Computed properties of Ti2NbW3Al10 (P4mm)

The starting structure is that of Ti3Al5 (P4/mmm), with 1/2 of the Ti replaced by W and 1/6 of the Ti replaced by Nb in one ordered arrangement.

We optimised the atoms and lattice with plane-wave LDA in VASP, keeping the symmetry. For comparison we relaxed it with the machine-learned potential PET-OMAD-S.

Computing times, on virtual CPUs of a shared server
Method | k-points | One run
LDA (VASP) | 8×8×2 | 3.7 min on 2 CPUs
MS2 (VASP) | 8×8×2 | 14 min on 2 CPUs
PET-OMAD-S | n/a | under 1 s on 1 CPU
One run is the wall time to compute the 16-atom cell from scratch, at fixed geometry with those k-points, plus any analysis of its bands, orbitals and charges, which differs between methods.

The density of states is a broadened average over interpolated bands, and can be 20% or more from the value at the Fermi level itself.

data_Ti2NbW3Al10
_symmetry_space_group_name_H-M 'P4mm'
_symmetry_Int_Tables_number 99
_cell_length_a 3.82
_cell_length_b 3.82
_cell_length_c 16.388
_cell_angle_alpha 90
_cell_angle_beta 90
_cell_angle_gamma 90
loop_
_atom_site_label
_atom_site_fract_x
_atom_site_fract_y
_atom_site_fract_z
Al1 0 0.5 0.1239
Al2 0 0.5 0.3716
Al3 0 0 0.0025
Al4 0 0.5 0.6299
Al5 0 0.5 0.8748
Al6 0 0 0.4969
Ti1 0 0 0.2476
Ti2 0.5 0.5 0.7511
Nb1 0.5 0.5 0.506
W1 0.5 0.5 0.9943
W2 0.5 0.5 0.2483
W3 0 0 0.7529

Formation energy (eV/atom): LDA gives −0.237, PET-OMAD-S gives −0.205
Volume per atom (Å³): LDA gives 14.95, PET-OMAD-S gives 15.24
Bulk modulus (GPa): PET-OMAD-S gives 139
Density of states within 0.4 eV of E_F (states/eV per atom): LDA gives 0.50

It has no band gap in LDA, and the states at the Fermi level are mainly W d and Ti d.

At 0 K, PET-OMAD-S finds it unstable, with imaginary vibration in a supercell of 64 atoms (down to 63i cm⁻¹).